Relaxed structures: GaAlSeS

Sheets with different numbers of (0001) layers were taken from layered GaAlSeS, stacked as in the bulk. Indices refer to the conventional cell of the ordered crystal (P3m1). Each sheet stands free in vacuum, and its atoms and in-plane lattice relaxed.

GaAlSeS (P3m1), relaxed in LDA (CP2K):
{"group": "P3m1", "cell": {"a": 3.636, "c": 7.786}, "sites": [["Al", "1a", 0, 0, 0.7003], ["Ga", "1a", 0, 0, 0.0153], ["S", "1b", "1/3", "2/3", 0.5723], ["Se", "1c", "2/3", "1/3", 0.1715]]}

A sheet of GaAlSeS (P3m1), 1 layer, relaxed in HSE06+D3 (VASP):
4
Lattice="3.6648 0 0 -1.8324 3.1738 0 0 0 17.709" pbc="T T F"
Se 1.832 1.058 6.523
Ga 0 0 7.73
Al 0 0 10.22
S 0 2.116 11.21

A sheet of GaAlSeS (P3m1), 1 layer, relaxed in rVV10 (our DFT code):
4
Lattice="3.7313 0 0 -1.8657 3.2314 0 0 0 17.709" pbc="T T F"
Se 1.866 1.077 6.497
Ga 0 0 7.731
Al 0 0 10.234
S 0 2.154 11.221

A sheet of GaAlSeS (P3m1), 1 layer, relaxed in r2SCAN+D3(BJ) (our DFT code):
4
Lattice="3.6678 0 0 -1.8339 3.1764 0 0 0 17.709" pbc="T T F"
Se 1.834 1.059 6.533
Ga 0 0 7.736
Al 0 0 10.213
S 0 2.118 11.201

A sheet of GaAlSeS (P3m1), 1 layer, relaxed in LDA (CP2K):
4
Lattice="3.6255 0 0 -1.8128 3.1398 0 0 0 17.709" pbc="T T F"
Se 1.813 1.047 6.531
Ga 0 0 7.748
Al 0 0 10.198
S 0 2.093 11.206

A sheet of GaAlSeS (P3m1), 2 layers, relaxed in HSE06+D3 (VASP):
8
Lattice="3.6652 0 0 -1.8326 3.1741 0 0 0 25.6008" pbc="T T F"
Se 1.833 1.058 6.389
Ga 0 0 7.594
Al 0 0 10.084
S 0 2.116 11.071
Se 1.833 1.058 14.554
Ga 0 0 15.756
Al 0 0 18.248
S 0 2.116 19.237

A sheet of GaAlSeS (P3m1), 2 layers, relaxed in rVV10 (our DFT code):
8
Lattice="3.7359 0 0 -1.8679 3.2354 0 0 0 25.6008" pbc="T T F"
Se 1.868 1.078 6.489
Ga 0 0 7.721
Al 0 0 10.224
S 0 2.157 11.209
Se 1.868 1.078 14.401
Ga 0 0 15.632
Al 0 0 18.136
S 0 2.157 19.12

A sheet of GaAlSeS (P3m1), 2 layers, relaxed in r2SCAN+D3(BJ) (our DFT code):
8
Lattice="3.6684 0 0 -1.8342 3.1769 0 0 0 25.6008" pbc="T T F"
Se 1.834 1.059 6.496
Ga 0 0 7.699
Al 0 0 10.174
S 0 2.118 11.159
Se 1.834 1.059 14.466
Ga 0 0 15.667
Al 0 0 18.143
S 0 2.118 19.13

A sheet of GaAlSeS (P3m1), 2 layers, relaxed in LDA (CP2K):
8
Lattice="3.6295 0 0 -1.8147 3.1432 0 0 0 25.6008" pbc="T T F"
Se 1.815 1.048 6.578
Ga 0 0 7.794
Al 0 0 10.244
S 0 2.095 11.252
Se 1.815 1.048 14.378
Ga 0 0 15.593
Al 0 0 18.043
S 0 2.095 19.05

A sheet of GaAlSeS (P3m1), 4 layers, relaxed in HSE06+D3 (VASP):
16
Lattice="3.6672 0 0 -1.8336 3.1759 0 0 0 41.3845" pbc="T T F"
Se 1.834 1.059 6.157
Ga 0 0 7.361
Al 0 0 9.851
S 0 2.117 10.836
Se 1.834 1.059 14.301
Ga 0 0 15.503
Al 0 0 17.992
S 0 2.117 18.977
Se 1.834 1.059 22.426
Ga 0 0 23.627
Al 0 0 26.116
S 0 2.117 27.101
Se 1.834 1.059 30.577
Ga 0 0 31.779
Al 0 0 34.271
S 0 2.117 35.259

A sheet of GaAlSeS (P3m1), 4 layers, relaxed in rVV10 (our DFT code):
16
Lattice="3.7414 0 0 -1.8707 3.2402 0 0 0 41.3845" pbc="T T F"
Se 1.871 1.08 6.572
Ga 0 0 7.802
Al 0 0 10.304
S 0 2.16 11.285
Se 1.871 1.08 14.427
Ga 0 0 15.655
Al 0 0 18.154
S 0 2.16 19.133
Se 1.871 1.08 22.26
Ga 0 0 23.487
Al 0 0 25.986
S 0 2.16 26.965
Se 1.871 1.08 30.109
Ga 0 0 31.338
Al 0 0 33.84
S 0 2.16 34.821

A sheet of GaAlSeS (P3m1), 4 layers, relaxed in r2SCAN+D3(BJ) (our DFT code):
16
Lattice="3.6687 0 0 -1.8344 3.1772 0 0 0 41.3845" pbc="T T F"
Se 1.834 1.059 6.43
Ga 0 0 7.633
Al 0 0 10.108
S 0 2.118 11.093
Se 1.834 1.059 14.396
Ga 0 0 15.597
Al 0 0 18.071
S 0 2.118 19.055
Se 1.834 1.059 22.353
Ga 0 0 23.554
Al 0 0 26.028
S 0 2.118 27.012
Se 1.834 1.059 30.316
Ga 0 0 31.516
Al 0 0 33.992
S 0 2.118 34.98

A sheet of GaAlSeS (P3m1), 4 layers, relaxed in LDA (CP2K):
16
Lattice="3.6333 0 0 -1.8166 3.1465 0 0 0 41.3845" pbc="T T F"
Se 1.817 1.049 6.683
Ga 0 0 7.896
Al 0 0 10.347
S 0 2.098 11.352
Se 1.817 1.049 14.474
Ga 0 0 15.687
Al 0 0 18.14
S 0 2.098 19.145
Se 1.817 1.049 22.275
Ga 0 0 23.488
Al 0 0 25.939
S 0 2.098 26.944
Se 1.817 1.049 30.055
Ga 0 0 31.268
Al 0 0 33.718
S 0 2.098 34.723
